Relaxed structures: ScTiO

In ScTiO, one Ti atom in 8 was replaced by Sn or W. All runs used one cell of 24 atoms, in which the atoms and the lattice relaxed.

ScTiO (P4/nmm), relaxed in PBEsol:
{"group": "P4/nmm", "origin": 2, "cell": {"a": 3.13, "c": 7.934}, "sites": [["O", "2c", 0.25, 0.25, 0.8696], ["Sc", "2c", 0.25, 0.25, 0.1451], ["Ti", "2c", 0.25, 0.25, 0.5972]]}

Sn substituting for Ti in ScTiO (P4/nmm), 1 in 8, relaxed in r2SCAN:
{"group": "I4mm", "cell": {"a": 6.286, "c": 16.377}, "sites": [["O", "2a", 0, 0, 0.4472], ["O", "2a", 0, 0, 0.9413], ["O", "4b", 0, 0.5, 0.438], ["O", "8c", 0.244, 0.244, 0.0625], ["Sc", "2a", 0, 0, 0.0794], ["Sc", "2a", 0, 0, 0.5737], ["Sc", "4b", 0, 0.5, 0.0775], ["Sc", "8c", 0.2499, 0.2499, 0.4251], ["Sn", "2a", 0, 0, 0.2793], ["Ti", "2a", 0, 0, 0.808], ["Ti", "4b", 0, 0.5, 0.2977], ["Ti", "8c", 0.2241, 0.2241, 0.6986]]}

Sn substituting for Ti in ScTiO (P4/nmm), 1 in 8, relaxed in PBEsol:
{"group": "I4mm", "cell": {"a": 6.246, "c": 16.174}, "sites": [["O", "2a", 0, 0, 0.4459], ["O", "2a", 0, 0, 0.94], ["O", "4b", 0, 0.5, 0.4366], ["O", "8c", 0.246, 0.246, 0.0634], ["Sc", "2a", 0, 0, 0.0774], ["Sc", "2a", 0, 0, 0.5735], ["Sc", "4b", 0, 0.5, 0.0754], ["Sc", "8c", 0.2489, 0.2489, 0.4265], ["Sn", "2a", 0, 0, 0.2809], ["Ti", "2a", 0, 0, 0.8075], ["Ti", "4b", 0, 0.5, 0.298], ["Ti", "8c", 0.2271, 0.2271, 0.6988]]}

W substituting for Ti in ScTiO (P4/nmm), 1 in 8, relaxed in r2SCAN:
{"group": "I4mm", "cell": {"a": 6.402, "c": 15.472}, "sites": [["O", "2a", 0, 0, 0.4427], ["O", "2a", 0, 0, 0.9326], ["O", "4b", 0, 0.5, 0.4349], ["O", "8c", 0.2497, 0.2497, 0.0648], ["Sc", "2a", 0, 0, 0.0729], ["Sc", "2a", 0, 0, 0.5821], ["Sc", "4b", 0, 0.5, 0.0773], ["Sc", "8c", 0.2471, 0.2471, 0.4214], ["Ti", "2a", 0, 0, 0.7916], ["Ti", "4b", 0, 0.5, 0.2942], ["Ti", "8c", 0.2376, 0.2376, 0.2059], ["W", "2a", 0, 0, 0.2968]]}

W substituting for Ti in ScTiO (P4/nmm), 1 in 8, relaxed in PBEsol:
{"group": "I4mm", "cell": {"a": 6.327, "c": 15.464}, "sites": [["O", "2a", 0, 0, 0.4398], ["O", "2a", 0, 0, 0.9329], ["O", "4b", 0, 0.5, 0.4342], ["O", "8c", 0.2499, 0.2499, 0.5655], ["Sc", "2a", 0, 0, 0.0733], ["Sc", "2a", 0, 0, 0.5784], ["Sc", "4b", 0, 0.5, 0.0747], ["Sc", "8c", 0.2476, 0.2476, 0.4235], ["Ti", "2a", 0, 0, 0.7945], ["Ti", "4b", 0, 0.5, 0.2965], ["Ti", "8c", 0.2421, 0.2421, 0.2048], ["W", "2a", 0, 0, 0.2946]]}
